Relaxed structures: BaZnOS

Films of BaZnOS with (11-20) faces were cut to different thicknesses. Each has the bulk's composition, and bare surfaces. Indices refer to the conventional cell of the ordered crystal (P3m1). The in-plane lattice was held at the bulk's, and all atoms relaxed.

BaZnOS (P3m1), relaxed in HSE06 (VASP):
{"group": "P3m1", "cell": {"a": 4.022, "c": 6.149}, "sites": [["Ba", "1a", 0, 0, 0.0023], ["O", "1b", "1/3", "2/3", 0.1563], ["S", "1c", "2/3", "1/3", 0.6023], ["Zn", "1b", "1/3", "2/3", 0.4663]]}

The (11-20) surface of BaZnOS (P3m1), 4.0 Å film, relaxed in HSE06 (VASP):
8
Lattice="6.1487 0 0 0 6.9667 0 0 0 14.9919" pbc="T T F"
Ba 0.103 3.447 6.449
S 2.264 5.936 6.601
O 5.163 1.321 6.893
Zn 3.369 0.906 7.078
Zn 3.369 4.39 7.914
O 5.163 4.805 8.099
S 2.264 2.453 8.391
Ba 0.103 6.931 8.543

The (11-20) surface of BaZnOS (P3m1), 4.0 Å film, relaxed in PBEsol (VASP):
8
Lattice="6.0619 0 0 0 6.8997 0 0 0 14.9919" pbc="T T F"
Ba 0.113 3.42 6.431
S 2.218 5.881 6.601
O 5.102 1.306 6.899
Zn 3.314 0.893 7.098
Zn 3.314 4.343 7.894
O 5.102 4.756 8.093
S 2.218 2.431 8.391
Ba 0.113 6.87 8.561

The (11-20) surface of BaZnOS (P3m1), 4.0 Å film, relaxed in r2SCAN (VASP):
8
Lattice="6.1239 0 0 0 6.9621 0 0 0 14.9919" pbc="T T F"
Ba 0.097 3.451 6.417
S 2.26 5.938 6.61
O 5.145 1.311 6.887
Zn 3.354 0.903 7.089
Zn 3.354 4.384 7.903
O 5.145 4.792 8.105
S 2.26 2.457 8.381
Ba 0.097 6.932 8.575

The (11-20) surface of BaZnOS (P3m1), 6.0 Å film, relaxed in HSE06 (VASP):
12
Lattice="6.1487 0 0 0 6.9667 0 0 0 16.9837" pbc="T T F"
Ba 5.926 3.605 6.405
S 2.525 5.735 6.512
O 5.13 1.4 6.672
Zn 3.406 0.815 6.926
Ba 0.193 0.043 8.492
S 2.307 2.371 8.492
O 5.238 4.616 8.492
Zn 3.284 4.694 8.492
Zn 3.406 0.815 10.057
O 5.13 1.4 10.312
S 2.525 5.735 10.472
Ba 5.926 3.605 10.579

The (11-20) surface of BaZnOS (P3m1), 6.0 Å film, relaxed in PBEsol (VASP):
12
Lattice="6.0619 0 0 0 6.8997 0 0 0 16.9837" pbc="T T F"
Ba 5.836 3.589 6.405
S 2.498 5.665 6.523
O 5.062 1.386 6.689
Zn 3.35 0.799 6.976
Ba 0.205 0.04 8.492
S 2.26 2.368 8.492
Zn 3.226 4.643 8.492
O 5.179 4.57 8.492
Zn 3.35 0.799 10.008
O 5.062 1.386 10.295
S 2.498 5.665 10.461
Ba 5.836 3.589 10.579

The (11-20) surface of BaZnOS (P3m1), 6.0 Å film, relaxed in r2SCAN (VASP):
12
Lattice="6.1239 0 0 0 6.9621 0 0 0 16.9837" pbc="T T F"
Ba 5.884 3.616 6.379
S 2.54 5.729 6.518
O 5.104 1.393 6.666
Zn 3.386 0.815 6.955
Ba 0.19 0.036 8.492
S 2.302 2.377 8.492
O 5.221 4.6 8.492
Zn 3.275 4.691 8.492
Zn 3.386 0.815 10.029
O 5.104 1.393 10.318
S 2.54 5.729 10.466
Ba 5.884 3.616 10.605

The (11-20) surface of BaZnOS (P3m1), 8.0 Å film, relaxed in HSE06 (VASP):
16
Lattice="6.1487 0 0 0 6.9667 0 0 0 18.9756" pbc="T T F"
Ba 5.844 3.633 6.394
O 5.127 1.398 6.601
S 2.539 5.721 6.579
Zn 3.399 0.828 6.929
Ba 0.123 0.013 8.397
S 2.378 2.348 8.451
O 5.232 4.605 8.518
Zn 3.307 4.677 8.552
Zn 3.307 1.194 10.423
O 5.232 1.121 10.458
S 2.378 5.831 10.524
Ba 0.123 3.496 10.579
Zn 3.399 4.311 12.047
S 2.539 2.238 12.397
O 5.127 4.881 12.375
Ba 5.844 0.149 12.581

The (11-20) surface of BaZnOS (P3m1), 8.0 Å film, relaxed in PBEsol (VASP):
16
Lattice="6.0619 0 0 0 6.8997 0 0 0 18.9756" pbc="T T F"
Ba 5.686 3.637 6.406
O 5.064 1.384 6.603
S 2.537 5.634 6.61
Zn 3.353 0.805 6.974
Ba 0.146 0.01 8.39
S 2.342 2.336 8.453
Zn 3.253 4.635 8.602
O 5.174 4.558 8.56
O 5.174 1.108 10.416
Zn 3.253 1.185 10.373
S 2.342 5.786 10.523
Ba 0.146 3.46 10.585
Zn 3.353 4.255 12.001
S 2.537 2.185 12.365
O 5.064 4.834 12.373
Ba 5.686 0.187 12.57

The (11-20) surface of BaZnOS (P3m1), 8.0 Å film, relaxed in r2SCAN (VASP):
16
Lattice="6.1239 0 0 0 6.9621 0 0 0 18.9756" pbc="T T F"
Ba 5.766 3.654 6.373
O 5.104 1.394 6.581
S 2.57 5.709 6.593
Zn 3.388 0.826 6.957
Ba 0.128 0.002 8.386
S 2.377 2.352 8.45
O 5.211 4.587 8.54
Zn 3.293 4.683 8.58
O 5.211 1.106 10.435
Zn 3.293 1.202 10.396
S 2.377 5.833 10.525
Ba 0.128 3.483 10.59
Zn 3.388 4.307 12.018
S 2.57 2.228 12.383
O 5.104 4.875 12.394
Ba 5.766 0.173 12.603
